Relaxed structures: ThAsS

Films of ThAsS with (100) faces were cut to different thicknesses. Each has the bulk's composition, and bare surfaces. The in-plane lattice was held at the bulk's, and all atoms relaxed.

ThAsS (P4/nmm), relaxed in r2SCAN:
{"group": "P4/nmm", "origin": 2, "cell": {"a": 4.036, "c": 8.331}, "sites": [["As", "2a", 0.25, 0.75, 0], ["S", "2c", 0.25, 0.25, 0.3683], ["Th", "2c", 0.25, 0.25, 0.7231]]}

ThAsS (P4/nmm), relaxed in PBEsol:
{"group": "P4/nmm", "origin": 2, "cell": {"a": 3.971, "c": 8.243}, "sites": [["As", "2a", 0.25, 0.75, 0], ["S", "2c", 0.25, 0.25, 0.3651], ["Th", "2c", 0.25, 0.25, 0.7174]]}

The (100) surface of ThAsS (P4/nmm), 4.0 Å film, relaxed in r2SCAN:
6
Lattice="4.0359 0 0 0 8.3307 0 0 0 14.9857" pbc="T T F"
S 0 3.691 6.054
As 2.018 7.838 6.393
Th 2.018 2.3 7.352
Th 0 6.031 7.633
As 0 0.493 8.593
S 2.018 4.64 8.931

The (100) surface of ThAsS (P4/nmm), 4.0 Å film, relaxed in PBEsol:
6
Lattice="3.9709 0 0 0 8.2425 0 0 0 14.9857" pbc="T T F"
S 0 3.787 6.021
As 1.985 7.729 6.5
Th 1.985 2.311 7.218
Th 0 5.932 7.768
As 0 0.514 8.485
S 1.985 4.455 8.965

The (100) surface of ThAsS (P4/nmm), 6.0 Å film, relaxed in r2SCAN:
9
Lattice="4.0359 0 0 0 8.3307 0 0 0 16.9713" pbc="T T F"
As 2.018 8.203 6.493
S 0 3.19 6.592
Th 0 5.94 6.694
Th 2.018 2.398 8.486
S 2.018 5.292 8.486
As 0 8.316 8.486
Th 0 5.94 10.277
S 0 3.19 10.379
As 2.018 8.203 10.478

The (100) surface of ThAsS (P4/nmm), 6.0 Å film, relaxed in PBEsol:
9
Lattice="3.9709 0 0 0 8.2425 0 0 0 16.9713" pbc="T T F"
As 1.985 8.13 6.53
S 0 3.138 6.6
Th 0 5.865 6.699
Th 1.985 2.388 8.486
S 1.985 5.251 8.486
As 0 8.231 8.486
Th 0 5.865 10.272
S 0 3.138 10.371
As 1.985 8.13 10.441

The (100) surface of ThAsS (P4/nmm), 7.9 Å film, relaxed in r2SCAN:
12
Lattice="4.0359 0 0 0 8.3307 0 0 0 18.957" pbc="T T F"
As 2.018 8.07 6.243
S 0 3.273 6.444
Th 0 6.103 6.761
Th 2.018 2.308 8.121
As 0 8.321 8.641
S 2.018 5.255 8.685
As 2.018 0.01 10.316
S 0 3.075 10.272
Th 0 6.023 10.836
Th 2.018 2.227 12.196
S 2.018 5.057 12.513
As 0 0.261 12.714

The (100) surface of ThAsS (P4/nmm), 7.9 Å film, relaxed in PBEsol:
12
Lattice="3.9709 0 0 0 8.2425 0 0 0 18.957" pbc="T T F"
As 1.985 7.99 6.325
S 0 3.209 6.473
Th 0 5.986 6.787
Th 1.985 2.289 8.183
As 0 8.231 8.618
S 1.985 5.211 8.697
As 1.985 0.011 10.339
S 0 3.032 10.26
Th 0 5.953 10.774
Th 1.985 2.257 12.17
S 1.985 5.034 12.484
As 0 0.252 12.632

The (100) surface of ThAsS (P4/nmm), 9.9 Å film, relaxed in r2SCAN:
15
Lattice="4.0359 0 0 0 8.3307 0 0 0 20.9427" pbc="T T F"
As 2.018 8.104 6.162
S 0 3.255 6.543
Th 0 6.13 6.627
Th 2.018 2.284 8.25
S 2.018 5.24 8.546
As 0 8.324 8.606
As 2.018 0.011 10.471
S 0 3.027 10.471
Th 0 5.954 10.471
As 0 8.324 12.336
S 2.018 5.24 12.397
Th 2.018 2.284 12.693
Th 0 6.13 14.316
S 0 3.255 14.4
As 2.018 8.104 14.781

The (100) surface of ThAsS (P4/nmm), 9.9 Å film, relaxed in PBEsol:
15
Lattice="3.9709 0 0 0 8.2425 0 0 0 20.9427" pbc="T T F"
As 1.985 8.094 6.446
S 0 3.169 6.563
Th 0 5.928 6.744
Th 1.985 2.328 8.349
As 0 0.012 8.535
S 1.985 5.213 8.566
As 1.985 0.03 10.471
S 0 2.99 10.471
Th 0 5.869 10.471
As 0 0.012 12.407
S 1.985 5.213 12.377
Th 1.985 2.328 12.594
Th 0 5.928 14.199
S 0 3.169 14.38
As 1.985 8.094 14.497
